Relaxed structures: In3Al2As2Sb3

Shear strain was applied to In3Al2As2Sb3 between [010] and [100]. The strain is the decrease of the right angle between them, in hundredths of a radian. Indices refer to the conventional cell of the ordered crystal (Imm2). On the tetragonal axes of the simpler crystal in which As and Sb aren't told apart, [010] is of the type <100> and [100] is of the type <100>. Only the atoms relaxed in the strained cells.

In3Al2As2Sb3 (Imm2), +1.5% shear strain between [010] and [100], relaxed in PBE (VASP):
{"group": "C2", "cell": {"a": 6.242, "b": 31.442, "c": 4.437, "beta": 134.43}, "sites": [["Al", "2a", 0, 0.0018, 0], ["Al", "2a", 0, 0.4039, 0], ["As", "2b", 0, 0.0429, 0.5], ["As", "2b", 0, 0.2512, 0.5], ["In", "2a", 0, 0.2025, 0], ["In", "2a", 0, 0.5919, 0], ["In", "2a", 0, 0.7996, 0], ["Sb", "2b", 0, 0.4532, 0.5], ["Sb", "2b", 0, 0.6474, 0.5], ["Sb", "2b", 0, 0.8556, 0.5]]}

In3Al2As2Sb3 (Imm2), +3% shear strain between [010] and [100], relaxed in PBE (VASP):
{"group": "C2", "cell": {"a": 6.195, "b": 31.442, "c": 4.437, "beta": 134.0}, "sites": [["Al", "2a", 0, 0.0018, 0], ["Al", "2a", 0, 0.4039, 0], ["As", "2b", 0, 0.0429, 0.5], ["As", "2b", 0, 0.2512, 0.5], ["In", "2a", 0, 0.2025, 0], ["In", "2a", 0, 0.5919, 0], ["In", "2a", 0, 0.7996, 0], ["Sb", "2b", 0, 0.4532, 0.5], ["Sb", "2b", 0, 0.6473, 0.5], ["Sb", "2b", 0, 0.8556, 0.5]]}

In3Al2As2Sb3 (Imm2), +4.5% shear strain between [010] and [100], relaxed in PBE (VASP):
{"group": "C2", "cell": {"a": 6.148, "b": 31.442, "c": 4.438, "beta": 133.57}, "sites": [["Al", "2a", 0, 0.0018, 0], ["Al", "2a", 0, 0.4039, 0], ["As", "2b", 0, 0.0429, 0.5], ["As", "2b", 0, 0.2512, 0.5], ["In", "2a", 0, 0.2025, 0], ["In", "2a", 0, 0.5919, 0], ["In", "2a", 0, 0.7996, 0], ["Sb", "2b", 0, 0.4532, 0.5], ["Sb", "2b", 0, 0.6473, 0.5], ["Sb", "2b", 0, 0.8556, 0.5]]}
